Relaxed structures: MoReS4

Biaxial strain was applied to a sheet of MoReS4 in its plane. Positive strain is tensile. Only the atoms relaxed in the strained cells.

A sheet of MoReS4, relaxed in LDA:
6
Lattice="5.4109 0 0 0 3.0605 0 0 0 16.2758" pbc="T T F"
S 3.617 0 6.492
S 0.898 1.53 6.638
Re 1.938 0 8.137
Mo 4.403 1.53 8.137
S 0.898 1.53 9.636
S 3.617 0 9.782

A sheet of MoReS4, -3% biaxial strain in its plane, relaxed in LDA:
6
Lattice="5.2483 0 0 0 2.9691 0 0 0 16.2758" pbc="T T F"
S 3.507 0 6.455
S 0.872 1.485 6.581
Re 1.863 0 8.137
Mo 4.289 1.485 8.137
S 0.872 1.485 9.693
S 3.507 0 9.819

A sheet of MoReS4, -1.5% biaxial strain in its plane, relaxed in LDA:
6
Lattice="5.3295 0 0 0 3.015 0 0 0 16.2758" pbc="T T F"
S 3.562 0 6.471
S 0.885 1.508 6.611
Re 1.904 0 8.137
Mo 4.343 1.508 8.137
S 0.885 1.508 9.663
S 3.562 0 9.803

A sheet of MoReS4, +1.5% biaxial strain in its plane, relaxed in LDA:
6
Lattice="5.4918 0 0 0 3.1068 0 0 0 16.2758" pbc="T T F"
S 3.672 0 6.521
S 0.913 1.553 6.661
Re 1.963 0 8.137
Mo 4.469 1.553 8.137
S 0.913 1.553 9.613
S 3.672 0 9.753

A sheet of MoReS4, +3% biaxial strain in its plane, relaxed in LDA:
6
Lattice="5.5729 0 0 0 3.1528 0 0 0 16.2758" pbc="T T F"
S 3.722 0 6.559
S 0.932 1.576 6.68
Re 1.977 0 8.137
Mo 4.547 1.576 8.137
S 0.932 1.576 9.594
S 3.722 0 9.715
